Relaxed structures: HfTiC2

In HfTiC2, one Ti atom in 8 was replaced by Mn or Mo. All runs used one cell of 32 atoms, in which the atoms and the lattice relaxed.

HfTiC2 (Pmmn), relaxed in PBE (VASP):
{"group": "Pmmn", "origin": 2, "cell": {"a": 3.182, "b": 4.52, "c": 6.353}, "sites": [["C", "2b", 0.25, 0.75, 0.1336], ["C", "2b", 0.25, 0.75, 0.6146], ["Hf", "2a", 0.25, 0.25, 0.13], ["Ti", "2a", 0.25, 0.25, 0.6216]]}

Mn substituting for Ti in HfTiC2 (Pmmn), 1 in 8, relaxed in PBE (VASP) (doubtful: a missing or small moment may come from starting with too little spin, or none):
{"group": "Fmm2", "cell": {"a": 9.017, "b": 12.684, "c": 12.647}, "sites": [["C", "8b", 0.25, 0.25, 0.1927], ["C", "8b", 0.25, 0.25, 0.4331], ["C", "8c", 0, 0.1228, 0.8047], ["C", "8c", 0, 0.1248, 0.0666], ["C", "8c", 0, 0.1249, 0.307], ["C", "8c", 0, 0.1249, 0.5677], ["C", "8d", 0.2481, 0, 0.6937], ["C", "8d", 0.2497, 0, 0.4335], ["Hf", "4a", 0, 0, 0.4361], ["Hf", "4a", 0, 0, 0.9339], ["Hf", "8c", 0, 0.2494, 0.9343], ["Hf", "16e", 0.2485, 0.1245, 0.5656], ["Mn", "4a", 0, 0, 0.6929], ["Ti", "4a", 0, 0, 0.1891], ["Ti", "8c", 0, 0.2495, 0.6882], ["Ti", "16e", 0.2495, 0.1245, 0.8105]]}

Mo substituting for Ti in HfTiC2 (Pmmn), 1 in 8, relaxed in PBE (VASP):
{"group": "Fmm2", "cell": {"a": 9.031, "b": 12.715, "c": 12.705}, "sites": [["C", "8b", 0.25, 0.25, 0.1927], ["C", "8b", 0.25, 0.25, 0.4331], ["C", "8c", 0, 0.1243, 0.8071], ["C", "8c", 0, 0.1247, 0.5671], ["C", "8c", 0, 0.125, 0.0669], ["C", "8c", 0, 0.125, 0.3071], ["C", "8d", 0.2484, 0, 0.6926], ["C", "8d", 0.2498, 0, 0.4333], ["Hf", "4a", 0, 0, 0.4345], ["Hf", "4a", 0, 0, 0.9358], ["Hf", "8c", 0, 0.2499, 0.9349], ["Hf", "16e", 0.25, 0.1252, 0.0648], ["Mo", "4a", 0, 0, 0.6898], ["Ti", "4a", 0, 0, 0.1888], ["Ti", "8c", 0, 0.2494, 0.1889], ["Ti", "16e", 0.2496, 0.1252, 0.3111]]}
